Relaxed structures: FeCo2Ge

In FeCo2Ge, every Ge atom was replaced by Si or Pt. Each began in the structure of FeCo2Ge, and the atoms and the lattice relaxed within its symmetry.

FeCo2Ge (Fm-3m), spin-polarized, relaxed in PBE (VASP):
{"group": "Fm-3m", "cell": {"a": 5.736}, "sites": [["Co", "8c", 0.25, 0.25, 0.25], ["Fe", "4a", 0, 0, 0], ["Ge", "4b", 0, 0, 0.5]]}

FeCo2Si (Fm-3m), spin-polarized, relaxed in PBE (VASP):
{"group": "Fm-3m", "cell": {"a": 5.621}, "sites": [["Co", "8c", 0.25, 0.25, 0.25], ["Fe", "4a", 0, 0, 0], ["Si", "4b", 0, 0, 0.5]]}

FeCo2Pt (Fm-3m), spin-polarized, unstable to distortion according to a learned potential, relaxed in LDA (GPAW):
{"group": "Fm-3m", "cell": {"a": 5.727}, "sites": [["Co", "8c", 0.25, 0.25, 0.25], ["Fe", "4a", 0, 0, 0], ["Pt", "4b", 0, 0, 0.5]]}

FeCo2Pt (Fm-3m), spin-polarized, unstable to distortion according to a learned potential, relaxed in r2SCAN (VASP):
{"group": "Fm-3m", "cell": {"a": 5.87}, "sites": [["Co", "8c", 0.25, 0.25, 0.25], ["Fe", "4a", 0, 0, 0], ["Pt", "4b", 0, 0, 0.5]]}

FeCo2Pt (Fm-3m), held on the lattice of FeCo2Ge, spin-polarized, relaxed in PBE (VASP):
{"group": "Fm-3m", "cell": {"a": 5.736}, "sites": [["Co", "8c", 0.25, 0.25, 0.25], ["Fe", "4a", 0, 0, 0], ["Pt", "4b", 0, 0, 0.5]]}

FeCo2Pt (Fm-3m), held on the lattice of FeCo2Ge, spin-polarized, relaxed in LDA (GPAW):
{"group": "Fm-3m", "cell": {"a": 5.587}, "sites": [["Co", "8c", 0.25, 0.25, 0.25], ["Fe", "4a", 0, 0, 0], ["Pt", "4b", 0, 0, 0.5]]}

FeCo2Pt (Fm-3m), held on the lattice of FeCo2Ge, spin-polarized, relaxed in r2SCAN (VASP):
{"group": "Fm-3m", "cell": {"a": 5.704}, "sites": [["Co", "8c", 0.25, 0.25, 0.25], ["Fe", "4a", 0, 0, 0], ["Pt", "4b", 0, 0, 0.5]]}
